Relaxed structures: Ti2Nb5

Biaxial strain was applied to Ti2Nb5 in the (001) plane. Positive strain is tensile. Indices refer to the conventional cell of the ordered crystal (C2/m). On the cubic axes of the simpler crystal in which Ti and Nb aren't told apart, (001) is of the type {554}. The atoms and the rest of the lattice relaxed, so that the only stress is the imposed one.

Ti2Nb5 (C2/m), -2% biaxial strain in the (001) plane, relaxed in PBE (Quantum ESPRESSO):
{"group": "C2/m", "cell": {"a": 18.62, "b": 4.54, "c": 2.921, "beta": 95.53}, "sites": [["Nb", "2b", 0, 0.5, 0], ["Nb", "4i", 0.0717, 0, 0.7397], ["Nb", "4i", 0.2141, 0, 0.1107], ["Ti", "4i", 0.1438, 0.5, 0.4242]]}

Ti2Nb5 (C2/m), -1% biaxial strain in the (001) plane, relaxed in PBE (Quantum ESPRESSO):
{"group": "C2/m", "cell": {"a": 18.81, "b": 4.587, "c": 2.888, "beta": 95.63}, "sites": [["Nb", "2b", 0, 0.5, 0], ["Nb", "4i", 0.0718, 0, 0.7401], ["Nb", "4i", 0.2142, 0, 0.1095], ["Ti", "4i", 0.1439, 0.5, 0.4236]]}

Ti2Nb5 (C2/m), +1% biaxial strain in the (001) plane, relaxed in PBE (Quantum ESPRESSO):
{"group": "C2/m", "cell": {"a": 19.19, "b": 4.679, "c": 2.825, "beta": 95.9}, "sites": [["Nb", "2b", 0, 0.5, 0], ["Nb", "4i", 0.0718, 0, 0.7375], ["Nb", "4i", 0.2143, 0, 0.1073], ["Ti", "4i", 0.144, 0.5, 0.4237]]}

Ti2Nb5 (C2/m), +2% biaxial strain in the (001) plane, relaxed in PBE (Quantum ESPRESSO):
{"group": "C2/m", "cell": {"a": 19.38, "b": 4.726, "c": 2.792, "beta": 96.03}, "sites": [["Nb", "2b", 0, 0.5, 0], ["Nb", "4i", 0.0718, 0, 0.7351], ["Nb", "4i", 0.2142, 0, 0.1072], ["Ti", "4i", 0.1441, 0.5, 0.4252]]}

Ti2Nb5 (C2/m), +2% biaxial strain in the (001) plane, other dimensions held, relaxed in PBE (Quantum ESPRESSO):
{"group": "C2/m", "cell": {"a": 19.38, "b": 4.726, "c": 2.857, "beta": 95.89}, "sites": [["Nb", "2b", 0, 0.5, 0], ["Nb", "4i", 0.0716, 0, 0.7382], ["Nb", "4i", 0.2142, 0, 0.1063], ["Ti", "4i", 0.1441, 0.5, 0.4237]]}
